Relaxed structures: MgZrRhAl

One point defect at a time was put into MgZrRhAl: Rh-on-Mg antisite; Mg-on-Rh antisite. The perfect cell has 32 atoms. Its lattice was held, and the atoms relaxed.

MgZrRhAl (F-43m), relaxed in r2SCAN+D3(BJ)-ATM (our DFT code):
{"group": "F-43m", "cell": {"a": 6.408}, "sites": [["Al", "4c", 0.25, 0.25, 0.25], ["Mg", "4a", 0, 0, 0], ["Rh", "4b", 0, 0, 0.5], ["Zr", "4d", 0.25, 0.25, 0.75]]}

A neutral Rh-on-Mg antisite in MgZrRhAl (F-43m), 32-atom cell, spin-polarized, relaxed in r2SCAN (our DFT code):
{"group": "F-43m", "cell": {"a": 12.86}, "sites": [["Al", "16e", 0.1221, 0.1221, 0.8779], ["Al", "16e", 0.126, 0.126, 0.374], ["Mg", "4b", 0, 0, 0.5], ["Mg", "24g", 0.0005, 0.25, 0.25], ["Rh", "4a", 0, 0, 0], ["Rh", "4c", 0.25, 0.25, 0.25], ["Rh", "4d", 0.25, 0.25, 0.75], ["Rh", "24f", 0, 0, 0.2509], ["Zr", "16e", 0.1226, 0.1226, 0.1226], ["Zr", "16e", 0.1256, 0.1256, 0.6256]]}

A neutral Rh-on-Mg antisite in MgZrRhAl (F-43m), 32-atom cell, spin-polarized, relaxed in PBEsol (VASP) (doubtful):
{"group": "F-43m", "cell": {"a": 12.799}, "sites": [["Al", "16e", 0.1219, 0.1219, 0.8781], ["Al", "16e", 0.1259, 0.1259, 0.3741], ["Mg", "4b", 0, 0, 0.5], ["Mg", "24g", 0.0005, 0.25, 0.25], ["Rh", "4a", 0, 0, 0], ["Rh", "4c", 0.25, 0.25, 0.25], ["Rh", "4d", 0.25, 0.25, 0.75], ["Rh", "24f", 0, 0, 0.2504], ["Zr", "16e", 0.1224, 0.1224, 0.1224], ["Zr", "16e", 0.1255, 0.1255, 0.6255]]}

A neutral Rh-on-Mg antisite in MgZrRhAl (F-43m), 32-atom cell, spin-polarized, relaxed in PBEsol+D3(BJ)-ATM (our DFT code) (doubtful):
{"group": "F-43m", "cell": {"a": 12.674}, "sites": [["Al", "16e", 0.1221, 0.1221, 0.8779], ["Al", "16e", 0.1258, 0.1258, 0.3742], ["Mg", "4b", 0, 0, 0.5], ["Mg", "24g", 0.0002, 0.25, 0.25], ["Rh", "4a", 0, 0, 0], ["Rh", "4c", 0.25, 0.25, 0.25], ["Rh", "4d", 0.25, 0.25, 0.75], ["Rh", "24f", 0, 0, 0.2504], ["Zr", "16e", 0.1229, 0.1229, 0.1229], ["Zr", "16e", 0.1254, 0.1254, 0.6254]]}

A neutral Rh-on-Mg antisite in MgZrRhAl (F-43m), 32-atom cell, spin-polarized, relaxed in r2SCAN+D3(BJ)-ATM (our DFT code):
{"group": "F-43m", "cell": {"a": 12.817}, "sites": [["Al", "16e", 0.1221, 0.1221, 0.8779], ["Al", "16e", 0.1259, 0.1259, 0.3741], ["Mg", "4b", 0, 0, 0.5], ["Mg", "24g", 0.0004, 0.25, 0.25], ["Rh", "4a", 0, 0, 0], ["Rh", "4c", 0.25, 0.25, 0.25], ["Rh", "4d", 0.25, 0.25, 0.75], ["Rh", "24f", 0, 0, 0.251], ["Zr", "16e", 0.1227, 0.1227, 0.1227], ["Zr", "16e", 0.1256, 0.1256, 0.6256]]}

A neutral Mg-on-Rh antisite in MgZrRhAl (F-43m), 32-atom cell, relaxed in r2SCAN (our DFT code):
{"group": "F-43m", "cell": {"a": 12.86}, "sites": [["Al", "16e", 0.1227, 0.1227, 0.8773], ["Al", "16e", 0.125, 0.125, 0.375], ["Mg", "4a", 0, 0, 0], ["Mg", "4b", 0, 0, 0.5], ["Mg", "4d", 0.25, 0.25, 0.75], ["Mg", "24g", 0.0024, 0.25, 0.25], ["Rh", "4c", 0.25, 0.25, 0.25], ["Rh", "24f", 0, 0, 0.2487], ["Zr", "16e", 0.1244, 0.1244, 0.6244], ["Zr", "16e", 0.1247, 0.1247, 0.1247]]}

A neutral Mg-on-Rh antisite in MgZrRhAl (F-43m), 32-atom cell, relaxed in PBEsol (VASP):
{"group": "F-43m", "cell": {"a": 12.799}, "sites": [["Al", "16e", 0.1224, 0.1224, 0.8776], ["Al", "16e", 0.1251, 0.1251, 0.3749], ["Mg", "4a", 0, 0, 0], ["Mg", "4b", 0, 0, 0.5], ["Mg", "4d", 0.25, 0.25, 0.75], ["Mg", "24g", 0.0021, 0.25, 0.25], ["Rh", "4c", 0.25, 0.25, 0.25], ["Rh", "24f", 0, 0, 0.2487], ["Zr", "16e", 0.1241, 0.1241, 0.6241], ["Zr", "16e", 0.1248, 0.1248, 0.1248]]}

A neutral Mg-on-Rh antisite in MgZrRhAl (F-43m), 32-atom cell, relaxed in PBEsol+D3(BJ)-ATM (our DFT code):
{"group": "F-43m", "cell": {"a": 12.674}, "sites": [["Al", "16e", 0.1227, 0.1227, 0.8773], ["Al", "16e", 0.1249, 0.1249, 0.3751], ["Mg", "4a", 0, 0, 0], ["Mg", "4b", 0, 0, 0.5], ["Mg", "4d", 0.25, 0.25, 0.75], ["Mg", "24g", 0.0024, 0.25, 0.25], ["Rh", "4c", 0.25, 0.25, 0.25], ["Rh", "24f", 0, 0, 0.2489], ["Zr", "16e", 0.1245, 0.1245, 0.6245], ["Zr", "16e", 0.1247, 0.1247, 0.1247]]}

A neutral Mg-on-Rh antisite in MgZrRhAl (F-43m), 32-atom cell, relaxed in r2SCAN+D3(BJ)-ATM (our DFT code):
{"group": "F-43m", "cell": {"a": 12.817}, "sites": [["Al", "16e", 0.1228, 0.1228, 0.8772], ["Al", "16e", 0.125, 0.125, 0.375], ["Mg", "4a", 0, 0, 0], ["Mg", "4b", 0, 0, 0.5], ["Mg", "4d", 0.25, 0.25, 0.75], ["Mg", "24g", 0.0025, 0.25, 0.25], ["Rh", "4c", 0.25, 0.25, 0.25], ["Rh", "24f", 0, 0, 0.2487], ["Zr", "16e", 0.1246, 0.1246, 0.6246], ["Zr", "16e", 0.1247, 0.1247, 0.1247]]}
